Relaxed structures: In3Se2

In In3Se2, every In atom was replaced by Al, Ga or Y. Each began in the structure of In3Se2, and the atoms and the lattice relaxed within its symmetry.

In3Se2 (R-3m), relaxed in r2SCAN (VASP):
{"group": "R-3m", "cell": {"a": 4.112, "c": 27.632}, "sites": [["In", "3a", 0, 0, 0], ["In", "6c", 0, 0, 0.2051], ["Se", "6c", 0, 0, 0.4057]]}

In3Se2 (R-3m), relaxed in PBEsol (VASP):
{"group": "R-3m", "cell": {"a": 4.076, "c": 27.034}, "sites": [["In", "3a", 0, 0, 0], ["In", "6c", 0, 0, 0.205], ["Se", "6c", 0, 0, 0.4039]]}

In3Se2 (R-3m), relaxed in LDA (GPAW):
{"group": "R-3m", "cell": {"a": 4.027, "c": 26.459}, "sites": [["In", "3a", 0, 0, 0], ["In", "6c", 0, 0, 0.2044], ["Se", "6c", 0, 0, 0.4031]]}

In3Se2 (R-3m), relaxed in MS1 (VASP):
{"group": "R-3m", "cell": {"a": 4.116, "c": 27.596}, "sites": [["In", "3a", 0, 0, 0], ["In", "6c", 0, 0, 0.2047], ["Se", "6c", 0, 0, 0.4059]]}

Al3Se2 (R-3m), relaxed in r2SCAN (VASP):
{"group": "R-3m", "cell": {"a": 3.704, "c": 24.962}, "sites": [["Al", "3a", 0, 0, 0], ["Al", "6c", 0, 0, 0.2007], ["Se", "6c", 0, 0, 0.3977]]}

Al3Se2 (R-3m), relaxed in PBEsol (VASP):
{"group": "R-3m", "cell": {"a": 3.663, "c": 25.098}, "sites": [["Al", "3a", 0, 0, 0], ["Al", "6c", 0, 0, 0.2012], ["Se", "6c", 0, 0, 0.3982]]}

Al3Se2 (R-3m), relaxed in MS1 (VASP):
{"group": "R-3m", "cell": {"a": 3.69, "c": 25.047}, "sites": [["Al", "3a", 0, 0, 0], ["Al", "6c", 0, 0, 0.2003], ["Se", "6c", 0, 0, 0.3972]]}

Ga3Se2 (R-3m), relaxed in PBEsol (VASP):
{"group": "R-3m", "cell": {"a": 3.809, "c": 24.409}, "sites": [["Ga", "3a", 0, 0, 0], ["Ga", "6c", 0, 0, 0.2019], ["Se", "6c", 0, 0, 0.4036]]}

Ga3Se2 (R-3m), relaxed in LDA (GPAW):
{"group": "R-3m", "cell": {"a": 3.776, "c": 24.101}, "sites": [["Ga", "3a", 0, 0, 0], ["Ga", "6c", 0, 0, 0.2017], ["Se", "6c", 0, 0, 0.403]]}

Ga3Se2 (R-3m), relaxed in MS1 (VASP):
{"group": "R-3m", "cell": {"a": 3.867, "c": 24.702}, "sites": [["Ga", "3a", 0, 0, 0], ["Ga", "6c", 0, 0, 0.2027], ["Se", "6c", 0, 0, 0.405]]}

Y3Se2 (R-3m), relaxed in r2SCAN (VASP):
{"group": "R-3m", "cell": {"a": 3.945, "c": 29.676}, "sites": [["Se", "6c", 0, 0, 0.3913], ["Y", "3a", 0, 0, 0], ["Y", "6c", 0, 0, 0.2138]]}

Y3Se2 (R-3m), relaxed in PBEsol (VASP):
{"group": "R-3m", "cell": {"a": 3.888, "c": 29.264}, "sites": [["Se", "6c", 0, 0, 0.392], ["Y", "3a", 0, 0, 0], ["Y", "6c", 0, 0, 0.2141]]}

Y3Se2 (R-3m), relaxed in MS1 (VASP):
{"group": "R-3m", "cell": {"a": 3.951, "c": 29.822}, "sites": [["Se", "6c", 0, 0, 0.3912], ["Y", "3a", 0, 0, 0], ["Y", "6c", 0, 0, 0.2136]]}

Y3Se2 (R-3m), held on the lattice of In3Se2, relaxed in r2SCAN (VASP):
{"group": "R-3m", "cell": {"a": 4.111, "c": 27.634}, "sites": [["Se", "6c", 0, 0, 0.3914], ["Y", "3a", 0, 0, 0], ["Y", "6c", 0, 0, 0.2164]]}

Y3Se2 (R-3m), held on the lattice of In3Se2, relaxed in PBEsol (VASP):
{"group": "R-3m", "cell": {"a": 4.075, "c": 27.035}, "sites": [["Se", "6c", 0, 0, 0.392], ["Y", "3a", 0, 0, 0], ["Y", "6c", 0, 0, 0.2172]]}

Y3Se2 (R-3m), held on the lattice of In3Se2, relaxed in MS1 (VASP):
{"group": "R-3m", "cell": {"a": 4.117, "c": 27.588}, "sites": [["Se", "6c", 0, 0, 0.3914], ["Y", "3a", 0, 0, 0], ["Y", "6c", 0, 0, 0.2164]]}
